Relaxed structures from a DFT study of interstitial Zn in CdS (P63mc)

They can include metastable forms and reference structures, such as a clean host or a free molecule. Learned potentials proposed many of the starting structures, and made any amorphous part.

A periodic cell (Cd24S24Zn, charge +2), relaxed in r2SCAN+rVV10:
49
Lattice="8.2872 0 -6.7361 -4.1436 7.1769 -6.7361 4.1436 7.1769 6.7361" pbc="T T T"
Zn 4.167 7.196 -11.248
S 4.131 4.757 -7.542
S 2.045 8.371 -7.543
S 6.215 8.37 -7.544
Cd 2.067 5.974 -6.76
Cd 6.195 5.971 -6.763
Cd 4.129 9.552 -6.763
S 4.052 2.46 -4.25
S -2.159 6.047 -4.251
S 8.301 9.463 -4.253
S 0.114 9.635 -4.253
S 6.344 13.232 -4.259
S 8.295 2.291 -4.249
S 6.207 5.936 -4.239
S 2.051 6.037 -4.239
S 4.217 9.59 -4.241
Cd 0.112 4.745 -3.356
Cd 4.107 4.836 -3.379
Cd 8.299 4.895 -3.357
Cd 6.222 8.316 -3.382
Cd 2.151 8.41 -3.382
Cd 4.071 11.919 -3.357
Cd 5.991 1.334 -3.264
Cd -1.824 8.52 -3.26
Cd 8.308 11.704 -3.266
S 2.048 1.193 -0.852
S -0.02 4.809 -0.859
S 4.124 4.783 -0.861
S 8.25 4.751 -0.859
S 2.073 8.366 -0.865
S 6.201 8.351 -0.865
S 10.343 8.351 -0.856
S 4.168 11.942 -0.859
S 0.002 11.952 -0.859
Cd -0.029 2.419 -0.128
Cd 10.321 5.936 -0.131
Cd 2.099 13.134 -0.128
Cd 4.103 2.408 -0.04
Cd 2.071 5.986 -0.037
Cd 6.182 5.973 -0.037
Cd 4.141 9.536 -0.037
Cd 8.263 9.518 -0.038
Cd 0.025 9.565 -0.041
S 2.102 5.935 2.498
S 6.269 6.035 2.498
S 4.098 9.591 2.499
Cd 4.211 4.832 3.343
Cd 2.094 8.317 3.346
Cd 6.166 8.408 3.349

A periodic cell (Cd24S24Zn), relaxed in r2SCAN+rVV10:
49
Lattice="8.2872 0 -6.7361 -4.1436 7.1769 -6.7361 4.1436 7.1769 6.7361" pbc="T T T"
Zn 4.143 7.176 -12.044
Cd 4.163 4.773 -10.074
S 4.111 4.795 -7.556
S 6.192 8.342 -7.56
S 2.088 8.364 -7.56
Cd 6.203 5.948 -6.738
Cd 2.027 5.973 -6.735
Cd 4.148 9.575 -6.737
S 4.193 2.412 -4.237
S 2.104 5.973 -4.202
S 6.228 6.038 -4.206
S 0.011 9.548 -4.243
S 4.124 9.58 -4.204
S 8.285 9.597 -4.232
S 8.316 2.496 -4.142
S -1.988 5.945 -4.136
S 6.166 13.138 -4.145
Cd 4.19 4.797 -3.386
Cd 2.071 8.358 -3.378
Cd 6.212 8.425 -3.378
Cd 6.231 1.227 -3.344
Cd 0.086 4.734 -3.326
Cd 8.299 4.895 -3.326
Cd -2.037 8.392 -3.345
Cd 4.079 11.946 -3.33
S 2.115 1.208 -0.902
S 4.155 4.781 -0.853
S 10.307 8.394 -0.903
S -0.025 11.882 -0.902
S -0.003 4.753 -0.797
S 8.284 4.8 -0.797
S 2.06 8.331 -0.846
S 6.185 8.382 -0.847
S 4.094 11.949 -0.798
Cd -0.002 2.36 -0.04
Cd 4.157 2.389 -0.041
Cd 2.079 5.942 -0.007
Cd 6.202 5.999 -0.009
Cd 10.364 5.982 -0.049
Cd -0.012 9.522 -0.029
Cd 4.105 9.549 -0.002
Cd 8.26 9.569 -0.035
Cd 2.024 13.151 -0.037
S 2.089 6.013 2.517
S 6.198 5.974 2.516
S 4.191 9.553 2.521
Cd 4.128 4.761 3.316
Cd 2.085 8.413 3.313
Cd 6.28 8.367 3.315

A periodic cell (Cd24S24Zn, charge +1, atomic moments summing to 0.6 μB), relaxed in r2SCAN+rVV10:
49
Lattice="8.2872 0 -6.7361 -4.1436 7.1769 -6.7361 4.1436 7.1769 6.7361" pbc="T T T"
Zn 4.163 7.191 -11.835
S 4.114 4.769 -7.524
S 2.063 8.374 -7.526
S 6.209 8.356 -7.527
Cd 2.039 5.975 -6.734
Cd 6.195 5.954 -6.738
Cd 4.142 9.569 -6.739
S 8.303 2.344 -4.199
S 4.129 2.425 -4.224
S -2.115 6.022 -4.198
S 2.064 6.008 -4.207
S 6.222 5.974 -4.21
S 8.301 9.542 -4.223
S 0.049 9.591 -4.227
S 4.179 9.595 -4.212
S 6.294 13.206 -4.211
Cd 0.048 4.766 -3.367
Cd 4.138 4.813 -3.385
Cd 8.303 4.84 -3.366
Cd 2.115 8.396 -3.379
Cd 6.228 8.365 -3.385
Cd 4.123 11.962 -3.368
Cd 6.117 1.273 -3.275
Cd -1.941 8.45 -3.273
Cd 8.304 11.84 -3.273
S 2.077 1.203 -0.866
S 4.137 4.78 -0.855
S 2.07 8.35 -0.853
S 6.192 8.363 -0.856
S 10.325 8.369 -0.871
S -0.006 11.916 -0.873
S -0.019 4.787 -0.843
S 8.272 4.772 -0.843
S 4.136 11.95 -0.844
Cd -0.021 2.4 -0.095
Cd 10.343 5.956 -0.097
Cd 2.067 13.142 -0.093
Cd 4.126 2.406 -0.02
Cd 2.073 5.964 -0.027
Cd 6.194 5.98 -0.032
Cd 0.017 9.538 -0.017
Cd 4.125 9.547 -0.025
Cd 8.253 9.532 -0.019
S 2.093 5.96 2.507
S 6.246 6.007 2.504
S 4.138 9.58 2.51
Cd 4.184 4.804 3.331
Cd 2.09 8.351 3.329
Cd 6.214 8.393 3.332

A periodic cell (Cd24S24Zn, charge +2), relaxed in r2SCAN+rVV10:
49
Lattice="8.2872 0 -6.7361 -4.1436 7.1769 -6.7361 4.1436 7.1769 6.7361" pbc="T T T"
Cd 4.166 4.842 -10.084
Cd 2 8.315 -9.937
S 4.154 4.792 -7.566
S 6.234 8.3 -7.409
S 2.01 8.372 -7.434
Cd 4.213 2.407 -6.814
Cd 6.239 5.886 -6.696
Cd 2.101 5.967 -6.69
Cd 4.136 9.55 -6.686
Cd 8.276 9.578 -6.679
Cd 6.281 13.189 -6.709
Cd 8.39 2.397 -6.047
S 4.247 2.416 -4.266
S -2.096 6.052 -4.257
S 2.163 6 -4.157
S 6.277 5.963 -4.177
S -0.019 9.554 -4.19
S 6.242 13.197 -4.188
S 4.159 9.572 -4.139
S 8.258 9.621 -4.146
S 8.312 2.387 -3.679
Cd 0.012 4.941 -3.584
Cd 2.072 8.406 -3.357
Cd -0.002 11.934 -3.352
Cd 4.218 4.773 -3.345
Cd 6.213 8.347 -3.347
Cd 4.207 11.962 -3.349
Cd 8.304 4.884 -3.18
Cd -1.946 8.327 -3.167
Zn -0.068 2.373 -1.934
S 1.902 1.292 -0.902
S -0.013 4.563 -0.892
S 10.551 8.45 -0.885
S 4.166 4.755 -0.826
S 2.023 8.323 -0.797
S 6.272 8.342 -0.787
S -0.007 11.941 -0.832
S 4.141 11.996 -0.789
S 8.333 4.813 -0.682
Cd 4.14 9.547 -0.254
Cd 2.067 5.9 -0.084
Cd 2.029 13.183 -0.071
Cd 4.07 2.394 0.025
Cd 6.209 5.947 0.056
S 2.065 5.881 2.468
S 4.152 9.565 2.522
S 6.228 5.929 2.59
Cd 1.939 8.25 3.153
Cd 6.381 8.328 3.155

A periodic cell (Cd24S24Zn, charge +1, atomic moments summing to 0.6 μB), relaxed in r2SCAN+rVV10:
49
Lattice="8.2872 0 -6.7361 -4.1436 7.1769 -6.7361 4.1436 7.1769 6.7361" pbc="T T T"
Cd 4.167 4.784 -10.121
Cd 6.245 8.257 -10.008
S 4.127 4.813 -7.596
S 2.108 8.393 -7.607
S 6.214 8.409 -7.529
Cd 4.136 2.429 -6.769
Cd 2.061 6.001 -6.774
Cd 6.186 5.997 -6.763
Cd 4.141 9.602 -6.728
S -2.062 5.973 -4.25
S 4.208 2.448 -4.239
S 8.382 2.469 -4.22
S 2.056 6.044 -4.243
S 6.209 6.053 -4.24
S 4.138 9.63 -4.208
S 8.305 9.576 -4.21
S -0.053 9.659 -4.233
S 6.272 13.206 -4.219
Cd 4.136 4.847 -3.45
Cd 2.135 1.245 -3.439
Cd 6.252 1.229 -3.402
Cd 0.018 4.785 -3.436
Cd 2.093 8.414 -3.389
Cd 6.209 8.433 -3.386
Cd 4.207 12.019 -3.382
Cd 8.205 4.901 -3.297
Cd 0.146 12.092 -3.288
S 2.075 1.186 -0.906
S -0.048 4.831 -0.908
S 4.197 4.824 -0.922
S 2.069 8.4 -0.863
S 6.219 8.418 -0.859
S 10.342 8.388 -0.858
S 4.145 11.979 -0.86
S 8.293 4.814 -0.81
S -0.007 11.977 -0.807
Cd 4.176 2.4 -0.154
Cd 2.097 5.984 -0.159
Cd -0.016 2.412 -0.138
Cd 6.228 6.041 -0.043
Cd 10.356 6.013 -0.008
Cd 0.016 9.585 0.003
Cd 4.146 9.593 -0.035
Cd 2.085 13.172 -0.041
Zn 2.104 3.618 1.572
S 2.1 5.967 2.501
S 6.292 6.031 2.483
S 4.173 9.568 2.497
Cd 2.097 8.42 3.349

A periodic cell (Cd48S48Zn, charge +2), relaxed in r2SCAN+rVV10:
97
Lattice="0 0 13.4722 12.4308 7.1769 0 0 14.3539 0" pbc="T T T"
Zn 0.011 14.358 2.259
S 0.012 2.263 2.531
S 4.253 2.455 2.464
S 2.107 5.914 2.507
S 6.273 6.04 2.507
S 0.01 9.454 2.465
S 4.08 9.589 2.507
S 8.195 9.634 2.465
S 10.347 13.091 2.507
S 1.967 13.229 2.531
S 6.176 13.218 2.506
S 8.367 16.763 2.507
S 10.483 20.404 2.532
Cd 4.227 4.822 3.37
Cd 0.012 4.883 3.407
Cd 2.076 8.295 3.368
Cd 6.158 8.425 3.367
Cd 4.237 11.919 3.408
Cd 8.225 12.003 3.368
Cd 10.375 15.473 3.367
Cd 6.288 15.601 3.369
Cd 8.216 19.095 3.402
Cd 10.112 8.528 3.522
Cd 0.011 11.668 3.524
Cd 2.339 15.702 3.526
S 0.004 4.764 5.901
S 4.159 4.78 5.89
S 2.063 8.367 5.889
S 6.217 8.387 5.888
S 4.129 11.973 5.902
S 8.278 11.955 5.888
S 10.371 15.542 5.888
S 6.218 15.564 5.89
S 8.307 19.148 5.898
S 10.35 8.381 5.979
S 0.004 11.946 5.98
S 2.09 15.559 5.981
Cd 2.088 5.977 6.723
Cd 6.218 5.995 6.722
Cd 4.135 9.562 6.721
Cd 6.221 13.173 6.722
Cd 10.349 13.151 6.721
Cd 8.3 16.738 6.722
Cd 0.005 2.4 6.787
Cd 4.183 2.415 6.794
Cd 0 9.527 6.788
Cd 8.255 9.588 6.789
Cd 2.082 13.156 6.789
Cd 10.354 20.329 6.784
S 2.08 5.972 9.249
S 6.231 5.985 9.249
S 4.141 9.574 9.248
S 10.366 13.148 9.248
S 6.215 13.163 9.249
S 8.301 16.751 9.249
S 0.007 2.392 9.309
S 0.005 9.56 9.305
S 8.286 9.573 9.305
S 2.077 13.159 9.31
S 4.158 16.751 9.309
S 10.366 20.335 9.306
Cd 0.008 4.802 10.086
Cd 4.16 4.806 10.079
Cd 2.091 8.356 10.077
Cd 6.199 8.371 10.076
Cd 10.357 8.377 10.11
Cd 0.005 11.951 10.11
Cd 4.165 11.954 10.087
Cd 8.286 11.981 10.077
Cd 6.245 15.547 10.078
Cd 10.351 15.532 10.076
Cd 2.086 15.555 10.11
Cd 8.281 19.13 10.088
S 0.004 4.827 12.629
S 4.147 4.791 12.615
S 8.258 4.768 12.631
S 2.079 8.372 12.614
S 6.21 8.369 12.613
S 4.181 11.943 12.63
S 8.29 11.968 12.613
S 6.223 15.548 12.615
S 10.351 15.548 12.613
S 10.373 8.37 12.662
S 0.001 11.973 12.662
S 2.063 15.544 12.663
Cd 4.153 2.397 13.389
Cd 0.004 2.459 13.369
Cd 2.095 5.992 13.437
Cd 6.202 5.991 13.439
Cd 10.309 5.953 13.375
Cd 4.144 9.549 13.438
Cd 8.279 9.573 13.387
Cd 2.129 13.125 13.368
Cd 6.236 13.17 13.437
Cd 10.343 13.168 13.438
Cd 8.288 16.729 13.439
Cd 12.429 16.736 13.387

A periodic cell (Cd48S48Zn), relaxed in r2SCAN+rVV10:
97
Lattice="0 0 13.4722 12.4308 7.1769 0 0 14.3539 0" pbc="T T T"
Cd 2.073 5.964 -0.001
Zn 12.427 7.181 1.414
S 4.158 2.403 2.523
S 2.083 6.02 2.532
S 6.202 5.98 2.529
S 0.009 9.565 2.524
S 4.178 9.571 2.529
S 8.287 9.583 2.523
S 6.249 13.151 2.531
S 10.372 13.188 2.53
S 8.275 16.737 2.529
S 0.005 2.482 2.581
S 10.293 5.947 2.587
S 2.148 13.121 2.58
Cd 2.108 1.22 3.391
Cd 8.207 4.74 3.427
Cd 4.13 4.798 3.362
Cd 0.014 4.89 3.427
Cd 2.102 8.407 3.365
Cd 6.233 8.361 3.365
Cd 10.333 8.403 3.396
Cd 0.007 11.928 3.395
Cd 4.235 11.927 3.427
Cd 8.323 11.974 3.365
Cd 6.216 15.534 3.362
Cd 10.352 15.573 3.364
S 2.081 1.203 5.917
S 4.14 4.801 5.896
S 2.092 8.383 5.898
S 6.218 8.367 5.898
S 10.358 8.383 5.92
S 0.004 11.959 5.919
S 8.301 11.979 5.898
S 6.226 15.542 5.896
S 10.351 15.558 5.898
S 0.006 4.827 5.952
S 8.262 4.774 5.952
S 4.18 11.949 5.952
Cd 0.007 2.421 6.724
Cd 4.169 2.409 6.714
Cd 10.346 5.978 6.725
Cd 0.005 9.549 6.722
Cd 8.272 9.588 6.721
Cd 2.095 13.151 6.724
Cd 2.09 6.004 6.762
Cd 6.2 5.989 6.76
Cd 4.159 9.557 6.764
Cd 6.24 13.165 6.763
Cd 10.353 13.18 6.763
Cd 8.284 16.734 6.761
S 4.186 2.417 9.238
S 0.004 9.533 9.248
S 8.258 9.592 9.247
S 0.003 2.401 9.258
S 2.081 5.979 9.293
S 6.218 5.991 9.291
S 10.358 5.982 9.261
S 4.141 9.569 9.294
S 2.078 13.157 9.258
S 6.216 13.167 9.293
S 10.356 13.155 9.294
S 8.297 16.746 9.292
Cd 2.106 1.216 10.026
Cd 10.337 8.392 10.041
Cd 0.002 11.934 10.041
Cd 0.004 4.785 10.106
Cd 4.152 4.787 10.114
Cd 8.292 4.789 10.104
Cd 2.074 8.371 10.115
Cd 6.217 8.38 10.113
Cd 4.143 11.966 10.107
Cd 8.284 11.965 10.114
Cd 10.364 15.547 10.113
Cd 6.222 15.556 10.114
S 2.157 1.247 12.547
S -0.001 4.771 12.645
S 4.161 4.807 12.644
S 8.295 4.792 12.644
S 2.076 8.35 12.645
S 6.189 8.385 12.642
S 10.288 8.415 12.565
S 4.128 11.971 12.644
S 8.263 11.978 12.644
S 10.353 15.522 12.643
S 6.244 15.556 12.644
S 12.429 19.06 12.565
Cd 0.01 2.366 13.399
Cd 10.371 5.992 13.405
Cd 2.05 13.182 13.399
Cd 4.187 2.417 13.452
Cd 6.227 5.999 13.468
Cd 4.123 9.578 13.469
Cd 8.25 9.591 13.454
Cd 10.351 13.135 13.469
Cd 6.196 13.17 13.471
Cd 12.429 16.705 13.454
Cd 8.307 16.751 13.468

A periodic cell (Cd48S48Zn, charge +1, atomic moments summing to 0.6 μB), relaxed in r2SCAN+rVV10:
97
Lattice="0 0 13.4722 12.4308 7.1769 0 0 14.3539 0" pbc="T T T"
Zn 0.016 0.012 1.628
S 0.012 2.327 2.541
S 4.207 2.429 2.514
S 2.092 5.956 2.533
S 6.253 6.011 2.531
S 10.438 6.027 2.543
S 0.011 9.517 2.518
S 4.124 9.59 2.532
S 8.248 9.605 2.516
S 10.365 13.13 2.533
S 2.019 13.204 2.541
S 6.203 13.187 2.533
S 8.331 16.763 2.531
Cd 0.013 4.816 3.387
Cd 4.191 4.816 3.377
Cd 8.28 4.78 3.385
Cd 2.089 8.341 3.378
Cd 6.189 8.398 3.377
Cd 4.174 11.959 3.387
Cd 8.266 11.991 3.378
Cd 10.366 15.515 3.378
Cd 6.265 15.574 3.377
Cd 2.219 1.284 3.49
Cd 10.238 8.461 3.488
Cd 0.016 11.814 3.488
S 0.006 4.79 5.908
S 4.157 4.795 5.903
S 8.295 4.79 5.906
S 2.081 8.369 5.904
S 6.214 8.38 5.903
S 4.15 11.966 5.908
S 8.287 11.971 5.904
S 10.363 15.545 5.904
S 6.23 15.557 5.903
S 2.088 1.206 5.978
S 10.356 8.383 5.977
S 0.007 11.953 5.978
Cd 2.086 5.981 6.741
Cd 6.223 5.993 6.738
Cd 4.144 9.569 6.742
Cd 6.222 13.17 6.741
Cd 10.358 13.158 6.742
Cd 8.3 16.747 6.739
Cd 0.006 2.419 6.772
Cd 4.187 2.418 6.756
Cd 10.349 5.975 6.771
Cd 0.006 9.53 6.757
Cd 8.257 9.594 6.757
Cd 2.097 13.151 6.772
S 0.004 2.401 9.3
S 2.081 5.977 9.272
S 6.223 5.987 9.27
S 0.006 9.544 9.28
S 4.143 9.57 9.273
S 8.271 9.583 9.28
S 2.082 13.156 9.3
S 6.218 13.164 9.272
S 10.36 13.154 9.273
S 8.298 16.747 9.27
S 4.172 16.761 9.279
S 10.359 20.332 9.299
Cd 2.098 1.211 10.068
Cd 0.005 4.803 10.099
Cd 4.155 4.797 10.099
Cd 2.084 8.364 10.1
Cd 6.209 8.373 10.098
Cd 10.343 8.385 10.073
Cd 0.005 11.938 10.072
Cd 4.162 11.956 10.099
Cd 8.286 11.973 10.1
Cd 10.357 15.542 10.098
Cd 6.233 15.551 10.099
Cd 8.279 19.132 10.098
S 2.114 1.221 12.613
S 0.001 4.812 12.643
S 4.156 4.798 12.634
S 8.266 4.771 12.642
S 2.079 8.358 12.635
S 6.201 8.377 12.633
S 10.323 8.392 12.619
S 0.001 11.917 12.618
S 4.166 11.95 12.643
S 8.277 11.972 12.635
S 10.354 15.534 12.633
S 6.233 15.552 12.634
Cd 0.002 2.42 13.356
Cd 4.181 2.413 13.444
Cd 0.001 9.526 13.448
Cd 8.254 9.587 13.447
Cd 2.095 13.147 13.356
Cd 10.338 20.318 13.362
Cd 2.09 5.979 13.47
Cd 6.211 5.996 13.468
Cd 4.136 9.556 13.469
Cd 6.223 13.172 13.47
Cd 10.343 13.156 13.47
Cd 8.297 16.732 13.468

A periodic cell (Cd24S24Zn, charge +2), relaxed in r2SCAN+rVV10:
49
Lattice="8.2872 0 -6.7361 -4.1436 7.1769 -6.7361 4.1436 7.1769 6.7361" pbc="T T T"
Cd 4.131 4.803 -10.112
Cd 2.066 8.302 -10.063
S 4.109 4.883 -7.57
S 2.062 8.342 -7.551
S 6.256 8.333 -7.529
Cd 4.343 2.517 -7.042
Cd 1.978 5.962 -6.725
Cd 6.25 5.954 -6.723
Cd 4.164 9.463 -6.711
Cd 6.234 13.093 -6.73
Cd 8.242 2.363 -6.59
Cd 0.057 9.508 -6.62
S 4.066 2.25 -4.28
S 6.208 5.871 -4.168
S 1.999 5.956 -4.206
S 4.148 9.521 -4.161
S 8.326 9.568 -4.161
S 6.195 13.131 -4.214
S 8.269 2.336 -4.092
S -2.066 5.958 -4.147
S 0.049 9.585 -4.118
Cd 6.256 8.305 -3.58
Cd 4.057 4.767 -3.484
Cd 4.153 11.925 -3.401
Cd -0.034 4.737 -3.334
Cd 8.322 4.732 -3.34
Cd 2.085 8.323 -3.319
Cd -2.033 8.356 -3.334
Cd 1.895 1.356 -2.873
S 3.988 4.622 -0.945
S 10.434 8.29 -0.873
S 4.125 11.892 -0.875
S -0.026 4.686 -0.812
S 8.325 4.69 -0.805
S 2.085 8.306 -0.793
S 6.29 8.25 -0.811
S 0.009 11.921 -0.844
S 2.071 1.106 -0.502
Cd 6.109 5.617 -0.24
Cd 4.149 9.519 -0.076
Cd 2.016 5.919 -0.003
Cd 0.028 9.54 0.015
Cd 2.076 12.989 0.082
Zn 6.887 7.927 1.352
S 2.06 5.958 2.519
S 6.237 6.049 2.457
S 4.215 9.524 2.496
Cd 2.118 8.341 3.317
Cd 4.093 4.792 3.381

A periodic cell (Cd24S24Zn, charge +2), relaxed in r2SCAN+rVV10:
49
Lattice="8.2872 0 -6.7361 -4.1436 7.1769 -6.7361 4.1436 7.1769 6.7361" pbc="T T T"
Cd 4.127 4.797 -10.076
Cd 6.445 8.5 -9.699
S 4.148 4.753 -7.565
S 2.027 8.379 -7.608
S 6.166 8.384 -7.32
Cd 8.045 2.631 -7.009
Cd 6.157 5.943 -6.675
Cd 2.137 6.022 -6.739
Cd 4.025 9.591 -6.684
Cd 6.191 13.119 -6.743
Cd 8.305 9.563 -6.625
Zn -2.91 7.91 -5.418
S 8.341 2.327 -4.283
S -2.124 6.088 -4.278
S 4.127 2.4 -4.184
S 6.236 5.928 -4.166
S 2.137 6.045 -4.221
S 0.009 9.547 -4.226
S 4.167 9.565 -4.176
S 6.252 13.177 -4.228
S 8.286 9.588 -4.127
Cd 0.097 4.842 -3.485
Cd 6.192 1.19 -3.395
Cd 8.347 4.846 -3.367
Cd 6.223 8.336 -3.357
Cd 10.334 8.352 -3.363
Cd 4.214 11.949 -3.396
Cd 4.144 4.782 -3.333
Cd 2.108 8.412 -3.334
S 8.281 4.753 -0.856
S -0.025 4.961 -0.948
S -0.058 11.896 -0.875
S 4.285 11.887 -0.856
S 1.956 1.142 -0.808
S 4.115 4.745 -0.811
S 6.194 8.304 -0.82
S 10.287 8.339 -0.829
S 2.041 8.397 -0.817
Cd 2.133 12.852 -0.271
Cd 4.097 2.355 -0.04
Cd 6.204 5.918 0
Cd 2.098 6.013 -0.015
Cd 4.148 9.499 0.001
Cd 8.213 9.546 0.007
S 2.108 5.983 2.51
S 6.252 5.948 2.553
S 4.095 9.611 2.551
Cd 6.175 8.362 3.185
Cd 4.161 4.771 3.32

A periodic cell (Cd24S24Zn), relaxed in r2SCAN+rVV10:
49
Lattice="8.2872 0 -6.7361 -4.1436 7.1769 -6.7361 4.1436 7.1769 6.7361" pbc="T T T"
Cd 2.17 8.325 -10.153
S 6.211 8.352 -7.744
S 4.166 4.696 -7.625
S 2.041 8.262 -7.632
Cd 4.106 9.568 -7.034
Cd 6.177 6.02 -6.775
Cd 6.172 13.077 -6.778
Cd 2.084 5.909 -6.749
Cd 4.352 2.415 -6.422
S 4.184 9.49 -4.528
S 8.295 9.489 -4.526
S 8.288 2.457 -4.314
S -2.129 5.967 -4.298
S 0.018 9.527 -4.326
S 2.072 5.923 -4.226
S 6.227 6.252 -4.233
S 6.219 13.122 -4.249
S 4.286 2.547 -3.937
Zn 6.236 8.549 -3.921
Cd 2.14 8.364 -3.582
Cd 8.248 4.872 -3.52
Cd -2.088 8.376 -3.54
Cd 8.28 11.836 -3.505
Cd -0.055 4.87 -3.351
Cd 4.245 11.773 -3.369
Cd 4.236 4.989 -3.305
Cd 10.196 8.335 -3.328
Cd 6.236 9.947 -1.795
S 2.058 1.178 -1.012
S 8.239 4.81 -0.983
S 2.168 8.329 -1.03
S -0.034 11.953 -0.912
S -0.031 4.813 -0.818
S 4.156 4.799 -0.792
S 10.321 8.324 -0.808
S 4.122 11.866 -0.783
Cd 0.065 9.515 -0.31
Cd 4.111 2.344 -0.147
Cd 0.023 2.364 -0.136
Cd 2.032 13.182 -0.112
Cd 2.06 5.996 -0.046
Cd 6.24 5.844 0.14
S 6.221 8.357 0.282
Cd 3.914 9.543 0.297
S 2.097 5.993 2.481
S 6.3 5.809 2.688
S 3.992 9.606 2.795
Cd 6.244 8.358 3.09
Cd 4.127 4.724 3.295

A periodic cell (Cd24S24Zn, charge +2), relaxed in HSE06:
49
Lattice="8.2872 0 -6.7361 -4.1436 7.1769 -6.7361 4.1436 7.1769 6.7361" pbc="T T T"
Zn 4.161 7.191 -11.258
S 4.134 4.761 -7.545
S 2.048 8.371 -7.545
S 6.216 8.372 -7.546
Cd 2.07 5.974 -6.757
Cd 6.198 5.974 -6.758
Cd 4.131 9.554 -6.76
S -2.169 6.052 -4.251
S 0.117 9.64 -4.251
S 6.345 13.231 -4.255
S 8.293 2.277 -4.249
S 4.044 2.459 -4.248
S 6.209 5.933 -4.236
S 2.046 6.033 -4.235
S 8.3 9.455 -4.25
S 4.215 9.592 -4.239
Cd 0.105 4.748 -3.362
Cd 4.105 4.837 -3.382
Cd 8.295 4.888 -3.362
Cd 6.217 8.313 -3.384
Cd 2.153 8.407 -3.384
Cd 4.073 11.917 -3.362
Cd 5.979 1.34 -3.262
Cd -1.814 8.523 -3.257
Cd 8.304 11.689 -3.262
S 8.246 4.75 -0.867
S -0.017 4.821 -0.867
S 4.124 4.783 -0.865
S 2.074 8.369 -0.867
S 6.203 8.352 -0.866
S 4.179 11.938 -0.866
S 0.003 11.958 -0.854
S 2.046 1.192 -0.846
S 10.349 8.35 -0.85
Cd -0.027 2.439 -0.134
Cd 10.313 5.932 -0.134
Cd 2.115 13.127 -0.135
Cd 4.104 2.41 -0.038
Cd 2.076 5.991 -0.035
Cd 6.181 5.974 -0.036
Cd 4.143 9.536 -0.036
Cd 8.264 9.52 -0.036
Cd 0.028 9.567 -0.037
S 2.095 5.932 2.502
S 6.272 6.03 2.5
S 4.098 9.595 2.502
Cd 4.21 4.836 3.344
Cd 2.095 8.314 3.348
Cd 6.161 8.405 3.351

A periodic cell (Cd24S24Zn), relaxed in HSE06:
49
Lattice="8.2872 0 -6.7361 -4.1436 7.1769 -6.7361 4.1436 7.1769 6.7361" pbc="T T T"
Zn 4.142 7.174 -12.039
Cd 4.16 4.761 -10.068
S 4.116 4.796 -7.552
S 6.194 8.344 -7.557
S 2.09 8.365 -7.557
Cd 2.032 5.973 -6.735
Cd 6.206 5.953 -6.736
Cd 4.149 9.577 -6.735
S 4.186 2.415 -4.239
S 2.102 5.973 -4.202
S 6.226 6.029 -4.204
S 0.013 9.548 -4.242
S 4.126 9.576 -4.202
S 8.281 9.589 -4.234
S 8.311 2.497 -4.135
S -1.985 5.939 -4.129
S 6.158 13.134 -4.137
Cd 4.183 4.797 -3.386
Cd 2.072 8.358 -3.378
Cd 6.212 8.417 -3.378
Cd 6.217 1.231 -3.338
Cd 0.089 4.733 -3.323
Cd 8.299 4.895 -3.324
Cd -2.031 8.393 -3.34
Cd 4.075 11.94 -3.326
S 2.127 1.215 -0.912
S 4.155 4.785 -0.852
S 10.3 8.398 -0.91
S -0.023 11.876 -0.91
S 0 4.759 -0.796
S 8.281 4.799 -0.798
S 2.063 8.335 -0.846
S 6.187 8.381 -0.847
S 4.103 11.949 -0.798
Cd 10.362 5.981 -0.053
Cd 0.001 2.363 -0.048
Cd 4.162 2.394 -0.04
Cd 2.079 5.949 -0.008
Cd 6.203 5.998 -0.01
Cd -0.009 9.524 -0.031
Cd 4.11 9.551 -0.005
Cd 8.26 9.571 -0.036
Cd 2.03 13.152 -0.045
S 2.086 6.01 2.516
S 6.2 5.975 2.515
S 4.184 9.556 2.519
Cd 4.13 4.763 3.312
Cd 2.082 8.409 3.31
Cd 6.273 8.37 3.309

A periodic cell (Cd24S24Zn, charge +1, net moment 1 μB), relaxed in HSE06:
49
Lattice="8.2872 0 -6.7361 -4.1436 7.1769 -6.7361 4.1436 7.1769 6.7361" pbc="T T T"
Zn 4.152 7.183 -11.841
S 4.12 4.775 -7.525
S 2.068 8.37 -7.526
S 6.207 8.357 -7.53
Cd 2.046 5.973 -6.729
Cd 6.2 5.96 -6.734
Cd 4.143 9.566 -6.732
S 8.302 2.345 -4.195
S 4.126 2.429 -4.229
S -2.108 6.017 -4.19
S 2.061 6.007 -4.204
S 6.223 5.972 -4.208
S 8.295 9.534 -4.229
S 0.053 9.592 -4.231
S 4.178 9.596 -4.208
S 6.288 13.2 -4.2
Cd 0.041 4.77 -3.369
Cd 4.136 4.815 -3.384
Cd 8.299 4.827 -3.37
Cd 2.114 8.395 -3.381
Cd 6.222 8.361 -3.38
Cd 4.131 11.965 -3.368
Cd 6.113 1.277 -3.275
Cd -1.939 8.45 -3.278
Cd 8.306 11.831 -3.275
S 2.087 1.204 -0.872
S 4.139 4.782 -0.856
S 2.068 8.351 -0.853
S 6.195 8.365 -0.853
S 10.328 8.37 -0.873
S -0.011 11.92 -0.875
S -0.016 4.796 -0.845
S 8.263 4.764 -0.847
S 4.146 11.947 -0.844
Cd -0.011 2.406 -0.095
Cd 10.332 5.954 -0.096
Cd 2.074 13.139 -0.089
Cd 4.132 2.407 -0.022
Cd 2.075 5.968 -0.023
Cd 6.196 5.982 -0.025
Cd 0.014 9.544 -0.022
Cd 4.127 9.547 -0.022
Cd 8.26 9.538 -0.022
S 2.087 5.959 2.511
S 6.248 6.004 2.509
S 4.135 9.582 2.512
Cd 4.181 4.804 3.33
Cd 2.086 8.351 3.329
Cd 6.212 8.393 3.33
